Relaxed structures: HgZnTe2

One point defect at a time was put into HgZnTe2: Te vacancy (site 6 of 6); Hg vacancy (site 2 of 3); Zn interstitial. The perfect cell has 24 atoms. Its lattice was held, and the atoms relaxed.

A neutral Te vacancy (site 6 of 6) in HgZnTe2 (P1), 24-atom cell, relaxed in r2SCAN:
23
Lattice="0.0023 -4.4613 7.3506 -0.0008 -4.4613 -7.3507 11.6571 2.2287 0.0024" pbc="T T T"
Zn 10.18 -4.511 -3.79
Zn 6.461 -2.33 -3.648
Hg 2.412 -4.533 -3.207
Te 8.992 -2.309 -2.853
Te 5.238 -4.586 -2.767
Te 1.033 -2.245 -2.507
Hg 1.01 -6.237 -0.213
Hg 8.967 -7.02 -0.088
Zn 5.117 -4.635 -0.074
Zn 5.446 -0.137 -0.117
Hg 9.042 -2.208 0.047
Te 2.648 -4.212 0.717
Hg 2.671 -0.124 0.685
Te 6.273 -6.815 0.977
Te 10.248 -4.629 1.013
Te 6.288 -2.385 0.951
Te 10.58 -0.079 0.963
Hg 2.552 -5.013 3.325
Zn 6.422 -2.37 3.649
Zn 10.309 -4.549 3.658
Te 1.077 -2.491 4.434
Te 8.965 -2.318 4.43
Te 5.212 -4.589 4.609

A neutral Te vacancy (site 6 of 6) in HgZnTe2 (P1), 24-atom cell, relaxed in PBEsol:
23
Lattice="0.0037 -4.429 7.2761 0.0009 -4.4287 -7.2759 11.5488 2.2085 0.0022" pbc="T T T"
Zn 10.082 -4.483 -3.776
Zn 6.399 -2.32 -3.617
Hg 2.4 -4.475 -3.172
Te 8.918 -2.291 -2.833
Te 5.195 -4.556 -2.74
Te 1.034 -2.207 -2.444
Hg 1.02 -6.208 -0.219
Hg 8.878 -6.948 -0.063
Zn 5.058 -4.6 -0.063
Zn 5.327 -0.151 -0.09
Hg 8.971 -2.196 0.033
Hg 2.621 -0.304 0.631
Te 2.601 -4.158 0.712
Te 6.249 -2.379 0.934
Te 10.518 -0.072 0.919
Te 6.21 -6.773 0.964
Te 10.157 -4.593 1.005
Hg 2.547 -4.897 3.347
Zn 10.228 -4.506 3.637
Zn 6.366 -2.355 3.608
Te 1.073 -2.463 4.364
Te 8.89 -2.296 4.391
Te 5.166 -4.558 4.562

A neutral Hg vacancy (site 2 of 3) in HgZnTe2 (P1), 24-atom cell, relaxed in r2SCAN:
23
Lattice="0.0023 -4.4613 7.3506 -0.0008 -4.4613 -7.3507 11.6571 2.2287 0.0024" pbc="T T T"
Hg 2.544 -4.322 -3.818
Zn 10.278 -4.459 -3.712
Zn 6.471 -2.223 -3.628
Te 1.154 -6.692 -2.805
Te 9.048 -2.215 -2.846
Te 5.283 -4.463 -2.698
Te 1.159 -2.231 -2.56
Hg 1.502 -6.695 0.035
Zn 5.18 -4.468 0.004
Hg 9.072 -2.13 0.029
Zn 5.167 -0.009 0.014
Hg 9.03 -6.807 0.05
Te 2.648 -4.238 0.763
Te 2.632 -0.237 0.761
Te 6.321 -6.7 1.005
Te 10.414 -4.467 1.025
Te 6.366 -2.232 0.994
Te 10.595 0.004 1.013
Hg 2.543 -4.595 3.537
Zn 10.397 -4.451 3.68
Zn 6.479 -2.232 3.702
Te 9.046 -2.238 4.514
Te 5.278 -4.457 4.659

A neutral Hg vacancy (site 2 of 3) in HgZnTe2 (P1), 24-atom cell, relaxed in PBEsol:
23
Lattice="0.0037 -4.429 7.2761 0.0009 -4.4287 -7.2759 11.5488 2.2085 0.0022" pbc="T T T"
Hg 2.53 -4.3 -3.771
Zn 10.197 -4.427 -3.692
Zn 6.415 -2.208 -3.598
Te 1.157 -6.644 -2.774
Te 8.975 -2.204 -2.818
Te 5.232 -4.432 -2.677
Te 1.173 -2.216 -2.497
Hg 1.477 -6.65 0.048
Zn 5.111 -4.434 0.009
Hg 8.996 -2.116 0.033
Zn 5.094 -0.017 0.018
Hg 8.95 -6.759 0.055
Te 2.586 -4.18 0.745
Te 2.565 -0.268 0.744
Te 6.258 -6.656 0.985
Te 10.316 -4.438 1.02
Te 6.31 -2.216 0.976
Te 10.544 0.005 0.972
Hg 2.53 -4.553 3.507
Zn 10.32 -4.42 3.662
Zn 6.423 -2.218 3.661
Te 8.973 -2.222 4.469
Te 5.225 -4.428 4.606

A neutral Zn interstitial in HgZnTe2 (P1), 24-atom cell, relaxed in r2SCAN:
25
Lattice="0.0023 -4.4613 7.3506 -0.0008 -4.4613 -7.3507 11.6571 2.2287 0.0024" pbc="T T T"
Hg 0.106 -4.514 -5.022
Zn 10.332 -4.589 -3.875
Zn 6.487 -2.306 -3.832
Hg 2.82 -4.586 -3.515
Te 9.016 -2.333 -3.073
Te 1.187 -6.846 -2.856
Te 5.489 -4.55 -2.733
Te 1.237 -2.283 -2.718
Hg 8.876 -2.287 -0.293
Zn 5.292 -0.096 -0.154
Hg 9.083 -6.751 -0.075
Zn 5.247 -4.536 -0.051
Zn 1.384 -2.285 -0.062
Hg 1.391 -6.859 -0.042
Te 2.715 -4.466 0.723
Te 2.85 -0.212 0.801
Te 10.466 -0.199 0.782
Te 6.366 -6.788 0.858
Te 10.336 -4.389 0.889
Te 6.343 -2.306 0.924
Hg 2.726 -4.566 3.552
Zn 10.366 -4.537 3.582
Zn 6.586 -2.333 3.59
Te 9.107 -2.319 4.404
Te 5.397 -4.546 4.532

A neutral Zn interstitial in HgZnTe2 (P1), 24-atom cell, relaxed in PBEsol:
25
Lattice="0.0037 -4.429 7.2761 0.0009 -4.4287 -7.2759 11.5488 2.2085 0.0022" pbc="T T T"
Hg 0.092 -4.489 -4.985
Zn 10.251 -4.568 -3.819
Zn 6.442 -2.294 -3.78
Hg 2.819 -4.548 -3.572
Te 8.959 -2.325 -3.032
Te 1.196 -6.777 -2.848
Te 5.448 -4.521 -2.708
Te 1.242 -2.293 -2.705
Hg 8.786 -2.284 -0.268
Zn 5.248 -0.091 -0.151
Hg 1.35 -6.759 -0.056
Hg 8.985 -6.719 -0.071
Zn 5.196 -4.509 -0.059
Zn 1.363 -2.276 -0.063
Te 2.691 -4.425 0.729
Te 2.792 -0.186 0.764
Te 10.368 -0.201 0.782
Te 6.306 -6.739 0.858
Te 10.234 -4.379 0.902
Te 6.267 -2.291 0.919
Hg 2.698 -4.541 3.537
Zn 10.285 -4.506 3.579
Zn 6.529 -2.317 3.561
Te 9.031 -2.309 4.372
Te 5.353 -4.517 4.486
